Relaxed structures: Li2PtH6

In Li2PtH6, one Pt atom in 8 was replaced by Cr, Fe or Bi. All runs used one cell of 72 atoms, in which the atoms and the lattice relaxed.

Li2PtH6 (Fm-3m), relaxed in r2SCAN (our DFT code):
{"group": "Fm-3m", "cell": {"a": 6.691}, "sites": [["H", "24e", 0, 0, 0.2436], ["Li", "8c", 0.25, 0.25, 0.25], ["Pt", "4a", 0, 0, 0]]}

Li2PtH6 (Fm-3m), relaxed in vdW-DF3-opt2 (Quantum ESPRESSO):
{"group": "Fm-3m", "cell": {"a": 6.642}, "sites": [["H", "24e", 0, 0, 0.2477], ["Li", "8c", 0.25, 0.25, 0.25], ["Pt", "4a", 0, 0, 0]]}

Li2PtH6 (Fm-3m), relaxed in r2SCAN+rVV10 (our DFT code):
{"group": "Fm-3m", "cell": {"a": 6.645}, "sites": [["H", "24e", 0, 0, 0.2454], ["Li", "8c", 0.25, 0.25, 0.25], ["Pt", "4a", 0, 0, 0]]}

Li2PtH6 (Fm-3m), relaxed in HISS (our DFT code):
{"group": "Fm-3m", "cell": {"a": 6.669}, "sites": [["H", "24e", 0, 0, 0.2433], ["Li", "8c", 0.25, 0.25, 0.25], ["Pt", "4a", 0, 0, 0]]}

Li2PtH6 (Fm-3m), relaxed in AM05 (SIESTA):
{"group": "Fm-3m", "cell": {"a": 6.651}, "sites": [["H", "24e", 0, 0, 0.247], ["Li", "8c", 0.25, 0.25, 0.25], ["Pt", "4a", 0, 0, 0]]}

Cr substituting for Pt in Li2PtH6 (Fm-3m), 1 in 8, spin-polarized, relaxed in r2SCAN (our DFT code):
{"group": "Fm-3m", "cell": {"a": 13.382}, "sites": [["Cr", "4a", 0, 0, 0], ["H", "24e", 0, 0, 0.1252], ["H", "24e", 0, 0, 0.3781], ["H", "48g", 0.1218, 0.25, 0.25], ["H", "96j", 0, 0.1281, 0.2501], ["Li", "32f", 0.1242, 0.1242, 0.1242], ["Li", "32f", 0.1255, 0.1255, 0.3745], ["Pt", "4b", 0, 0, 0.5], ["Pt", "24d", 0, 0.25, 0.25]]}

Cr substituting for Pt in Li2PtH6 (Fm-3m), 1 in 8, spin-polarized, relaxed in PBEsol (our DFT code):
{"group": "Fm-3m", "cell": {"a": 13.198}, "sites": [["Cr", "4a", 0, 0, 0], ["H", "24e", 0, 0, 0.1273], ["H", "24e", 0, 0, 0.3756], ["H", "48g", 0.1243, 0.25, 0.25], ["H", "96j", 0, 0.1256, 0.2499], ["Li", "32f", 0.1242, 0.1242, 0.1242], ["Li", "32f", 0.1253, 0.1253, 0.3747], ["Pt", "4b", 0, 0, 0.5], ["Pt", "24d", 0, 0.25, 0.25]]}

Cr substituting for Pt in Li2PtH6 (Fm-3m), 1 in 8, spin-polarized, relaxed in r2SCAN+rVV10 (our DFT code):
{"group": "Fm-3m", "cell": {"a": 13.291}, "sites": [["Cr", "4a", 0, 0, 0], ["H", "24e", 0, 0, 0.1261], ["H", "24e", 0, 0, 0.3772], ["H", "48g", 0.1227, 0.25, 0.25], ["H", "96j", 0, 0.1272, 0.2501], ["Li", "32f", 0.1243, 0.1243, 0.1243], ["Li", "32f", 0.1255, 0.1255, 0.3745], ["Pt", "4b", 0, 0, 0.5], ["Pt", "24d", 0, 0.25, 0.25]]}

Fe substituting for Pt in Li2PtH6 (Fm-3m), 1 in 8, spin-polarized, relaxed in r2SCAN (our DFT code):
{"group": "Fm-3m", "cell": {"a": 13.357}, "sites": [["Fe", "4a", 0, 0, 0], ["H", "24e", 0, 0, 0.1173], ["H", "24e", 0, 0, 0.378], ["H", "48g", 0.122, 0.25, 0.25], ["H", "96j", 0, 0.1279, 0.2498], ["Li", "32f", 0.1248, 0.1248, 0.1248], ["Li", "32f", 0.125, 0.125, 0.375], ["Pt", "4b", 0, 0, 0.5], ["Pt", "24d", 0, 0.25, 0.25]]}

Fe substituting for Pt in Li2PtH6 (Fm-3m), 1 in 8, spin-polarized, relaxed in PBEsol (our DFT code):
{"group": "Fm-3m", "cell": {"a": 13.178}, "sites": [["Fe", "4a", 0, 0, 0], ["H", "24e", 0, 0, 0.1196], ["H", "24e", 0, 0, 0.3755], ["H", "48g", 0.1245, 0.25, 0.25], ["H", "96j", 0, 0.1255, 0.2498], ["Li", "32f", 0.1244, 0.1244, 0.1244], ["Li", "32f", 0.1251, 0.1251, 0.3749], ["Pt", "4b", 0, 0, 0.5], ["Pt", "24d", 0, 0.25, 0.25]]}

Fe substituting for Pt in Li2PtH6 (Fm-3m), 1 in 8, spin-polarized, relaxed in r2SCAN+rVV10 (our DFT code):
{"group": "Fm-3m", "cell": {"a": 13.267}, "sites": [["Fe", "4a", 0, 0, 0], ["H", "24e", 0, 0, 0.1181], ["H", "24e", 0, 0, 0.3771], ["H", "48g", 0.1229, 0.25, 0.25], ["H", "96j", 0, 0.1271, 0.2498], ["Li", "32f", 0.1248, 0.1248, 0.1248], ["Li", "32f", 0.125, 0.125, 0.375], ["Pt", "4b", 0, 0, 0.5], ["Pt", "24d", 0, 0.25, 0.25]]}

Fe substituting for Pt in Li2PtH6 (Fm-3m), 1 in 8, spin-polarized, relaxed in AM05 (SIESTA):
{"group": "Fm-3m", "cell": {"a": 13.27}, "sites": [["Fe", "4a", 0, 0, 0], ["H", "24e", 0, 0, 0.1187], ["H", "24e", 0, 0, 0.3762], ["H", "48g", 0.1238, 0.25, 0.25], ["H", "96j", 0, 0.1262, 0.2499], ["Li", "32f", 0.1244, 0.1244, 0.1244], ["Li", "32f", 0.125, 0.125, 0.375], ["Pt", "4b", 0, 0, 0.5], ["Pt", "24d", 0, 0.25, 0.25]]}

Bi substituting for Pt in Li2PtH6 (Fm-3m), 1 in 8, relaxed in r2SCAN (our DFT code):
{"group": "R-3", "cell": {"a": 9.555, "c": 23.914}, "sites": [["Bi", "3b", 0, 0, 0.5], ["H", "18f", 0.004, 0.7302, 0.6336], ["H", "18f", 0.0074, 0.725, 0.1361], ["H", "18f", 0.0193, 0.7825, 0.3781], ["H", "18f", 0.0225, 0.848, 0.5487], ["H", "18f", 0.0274, 0.7873, 0.8807], ["H", "18f", 0.0621, 0.9026, 0.0395], ["H", "18f", 0.0819, 0.1723, 0.2934], ["H", "18f", 0.0841, 0.9142, 0.7946], ["Li", "6c", 0, 0, 0.1237], ["Li", "6c", 0, 0, 0.3646], ["Li", "18f", 0.0053, 0.5, 0.6262], ["Li", "18f", 0.033, 0.5278, 0.8821], ["Pt", "3a", 0, 0, 0], ["Pt", "9d", 0, 0.5, 0.5], ["Pt", "9e", 0, 0.5, 0]]}

Bi substituting for Pt in Li2PtH6 (Fm-3m), 1 in 8, relaxed in PBEsol (our DFT code):
{"group": "R-3", "cell": {"a": 9.404, "c": 23.148}, "sites": [["Bi", "3b", 0, 0, 0.5], ["H", "18f", 0.0008, 0.7444, 0.6268], ["H", "18f", 0.0045, 0.7421, 0.1288], ["H", "18f", 0.0063, 0.7626, 0.3767], ["H", "18f", 0.0068, 0.7589, 0.8768], ["H", "18f", 0.069, 0.8731, 0.55], ["H", "18f", 0.0794, 0.9148, 0.041], ["H", "18f", 0.0819, 0.9147, 0.7926], ["H", "18f", 0.0819, 0.1681, 0.2922], ["Li", "6c", 0, 0, 0.1236], ["Li", "6c", 0, 0, 0.3634], ["Li", "18f", 0.0049, 0.5004, 0.6254], ["Li", "18f", 0.0299, 0.5227, 0.8798], ["Pt", "3a", 0, 0, 0], ["Pt", "9d", 0, 0.5, 0.5], ["Pt", "9e", 0, 0.5, 0]]}

Bi substituting for Pt in Li2PtH6 (Fm-3m), 1 in 8, relaxed in vdW-DF3-opt2 (Quantum ESPRESSO):
{"group": "R-3", "cell": {"a": 9.478, "c": 23.657}, "sites": [["Bi", "3b", 0, 0, 0.5], ["H", "18f", 0.0065, 0.7313, 0.6326], ["H", "18f", 0.01, 0.7266, 0.1349], ["H", "18f", 0.0161, 0.781, 0.3789], ["H", "18f", 0.023, 0.7854, 0.881], ["H", "18f", 0.0339, 0.8512, 0.5497], ["H", "18f", 0.0645, 0.902, 0.0403], ["H", "18f", 0.0798, 0.1694, 0.2926], ["H", "18f", 0.0838, 0.916, 0.7935], ["Li", "6c", 0, 0, 0.1234], ["Li", "6c", 0, 0, 0.3645], ["Li", "18f", 0.0049, 0.4996, 0.6257], ["Li", "18f", 0.031, 0.5262, 0.8817], ["Pt", "3a", 0, 0, 0], ["Pt", "9d", 0, 0.5, 0.5], ["Pt", "9e", 0, 0.5, 0]]}

Bi substituting for Pt in Li2PtH6 (Fm-3m), 1 in 8, relaxed in r2SCAN+rVV10 (our DFT code):
{"group": "R-3", "cell": {"a": 9.483, "c": 23.644}, "sites": [["Bi", "3b", 0, 0, 0.5], ["H", "18f", 0.0042, 0.7319, 0.6323], ["H", "18f", 0.0081, 0.7281, 0.1348], ["H", "18f", 0.0165, 0.7793, 0.3782], ["H", "18f", 0.0232, 0.7831, 0.8804], ["H", "18f", 0.0321, 0.8521, 0.5491], ["H", "18f", 0.0653, 0.9041, 0.04], ["H", "18f", 0.0808, 0.1706, 0.2931], ["H", "18f", 0.0837, 0.9146, 0.7939], ["Li", "6c", 0, 0, 0.1236], ["Li", "6c", 0, 0, 0.3644], ["Li", "18f", 0.0049, 0.4996, 0.6258], ["Li", "18f", 0.0317, 0.527, 0.8817], ["Pt", "3a", 0, 0, 0], ["Pt", "9d", 0, 0.5, 0.5], ["Pt", "9e", 0, 0.5, 0]]}

Bi substituting for Pt in Li2PtH6 (Fm-3m), 1 in 8, relaxed in HSE06 (our DFT code):
{"group": "R-3", "cell": {"a": 9.538, "c": 23.871}, "sites": [["Bi", "3b", 0, 0, 0.5], ["H", "18f", 0.0028, 0.7291, 0.6327], ["H", "18f", 0.0075, 0.7249, 0.136], ["H", "18f", 0.0182, 0.7818, 0.3778], ["H", "18f", 0.0232, 0.849, 0.5489], ["H", "18f", 0.0273, 0.7868, 0.8809], ["H", "18f", 0.0635, 0.9036, 0.0396], ["H", "18f", 0.0796, 0.1719, 0.2935], ["H", "18f", 0.0839, 0.9144, 0.7947], ["Li", "6c", 0, 0, 0.124], ["Li", "6c", 0, 0, 0.3649], ["Li", "18f", 0.0055, 0.4996, 0.6263], ["Li", "18f", 0.0319, 0.5285, 0.8823], ["Pt", "3a", 0, 0, 0], ["Pt", "9d", 0, 0.5, 0.5], ["Pt", "9e", 0, 0.5, 0]]}
